YInGaAlN4 (Cm)

This crystal was derived from In2GaAlN4 (Cm; itself made from GaN by substitution) by replacing 50% of the In by Y in an ordered pattern.

Method
Structure relaxed by PBEsol in the program VASP. Also run on that structure: G0W0@PBE (VASP). Relaxed separately: the machine-learned potential PET-OMAD-S.

Computing times, on virtual CPUs of a shared server
Method | k-points | One run
PBEsol (VASP) | 7×5×7 | not given
r2SCAN (VASP) | 7×5×7 | not given
HSE06@PBE (GPAW) | 4×3×4 | 7 min on 2 CPUs
G0W0@PBE (VASP) | 3×2×3 | not given
PET-OMAD-S | n/a | under 1 s on 1 CPU
One run is the wall time to compute the 8-atom cell from scratch, at fixed geometry with those k-points, plus any analysis of its bands, orbitals and charges, which differs between methods.

The G0W0@PBE gap is rough, as its k-mesh is coarse.

Structure
The crystal is monoclinic (Cm). Its primitive cell in extended XYZ format, in Å:
8
Lattice="0 3.3959 0 -2.6861 0 5.1405 6.2341 -1.6979 0.0766" pbc="T T T"
N 4.851 1.698 1.577
N 1.265 1.698 1.821
N 3.523 0 4.076
N -0.14 0 4.285
Al -1.779 0 3.413
Ga -0.437 1.698 0.919
Y 2.9 1.698 0.415
In 1.563 0 3.039

Y has 4 N at 2.15 to 2.27 Å; Al has 4 N at 1.86 to 2.02 Å; In has 4 N at 2.11 to 2.22 Å.

Properties
Band gap (eV): PBEsol gives 1.20, G0W0@PBE gives 2.07
Formation energy (eV/atom): PBEsol gives −0.791, PET-OMAD-S gives −0.781
Volume per atom (Å³): PBEsol gives 13.69, PET-OMAD-S gives 13.73
Mean static permittivity: PBEsol gives 12.1
Bulk modulus (GPa): PBEsol gives 143, PET-OMAD-S gives 140
Harmonic-mean electron mass (m_e): PBEsol gives 0.188

In PBEsol the gap is indirect; the valence edge is mainly N p.

Stability
At 0 K, PBEsol finds no imaginary vibration at the zone centre. Its PBEsol energy of mixing from In2GaAlN4 and Y2GaAlN4 in the Cm structure is +6 meV/atom.